Crystal record: Nb2AsP (C2)

The starting structure is that of NbP (I4_1md), with 1/2 of the P replaced by As in one ordered arrangement.

How was it computed?
Our DFT code relaxed the cell in r2SCAN, with our DFT code's soft PAW datasets, plane waves to 500 eV, Gaussian smearing of 0.02 eV. A copy was also relaxed with PBEsol (our DFT code) and the machine-learned potential PET-MAD-S 1.6+D3(BJ).

Computing times, on virtual CPUs of a shared AMD EPYC server
Method | k-points | One run
r2SCAN (our DFT code) | 4×4×7 | 3.3 min on 2 CPUs
r2SCAN (VASP) | 4×4×7 | not given
PBEsol (our DFT code) | 4×4×7 | 2.3 min on 1 CPU
r2SCAN+D3(BJ) (our DFT code) | 4×4×7 | 2 min on 1 CPU
HSE06 (our DFT code) | 2×2×3 | 2 min on 1 CPU
PET-MAD-S 1.6+D3(BJ) | n/a | under 1 s on 1 CPU
One run is the wall time to compute the 16-atom cell from scratch, at fixed geometry with those k-points, plus any analysis of its bands, orbitals and charges, which differs between methods. Semilocal runs correct the energies, forces and stresses of HSE06 (our DFT code) for a coarse k-mesh, and a single run's time leaves them out.

The formation energy's elemental references include orthorhombic P.

Where are the atoms?
The crystal is monoclinic (C2). Its primitive cell in POSCAR format:
Nb2AsP
1.0
5.3754 -5.7978 0.0009
5.3754 5.7978 0.0009
-2.1495 0 4.3038
P As Nb
4 4 8
Direct
0.4182 0.0816 0.7544
0.9184 0.5818 0.2456
0.5419 0.7073 0.3772
0.2927 0.4581 0.6228
0.041 0.2058 0.8747
0.1671 0.8329 0
0.7942 0.959 0.1253
0.6658 0.3342 0.5
0.0016 0.501 0.7447
0.1332 0.13 0.3858
0.499 0.9984 0.2553
0.6218 0.6253 0.8797
0.7469 0.2531 0
0.87 0.8668 0.6142
0.2525 0.7475 0.5
0.3747 0.3782 0.1203

What is known of its stability?
At 0 K, PBEsol finds no imaginary vibration at the zone centre.

What does the calculation predict?
Method | Formation energy (eV/atom) | Bulk modulus (GPa) | Shear modulus (GPa)
r2SCAN | −0.942 | n/a | n/a
PBEsol | −0.921 | 190 | 109
PET-MAD-S 1.6+D3(BJ) | −0.982 | 168 | 98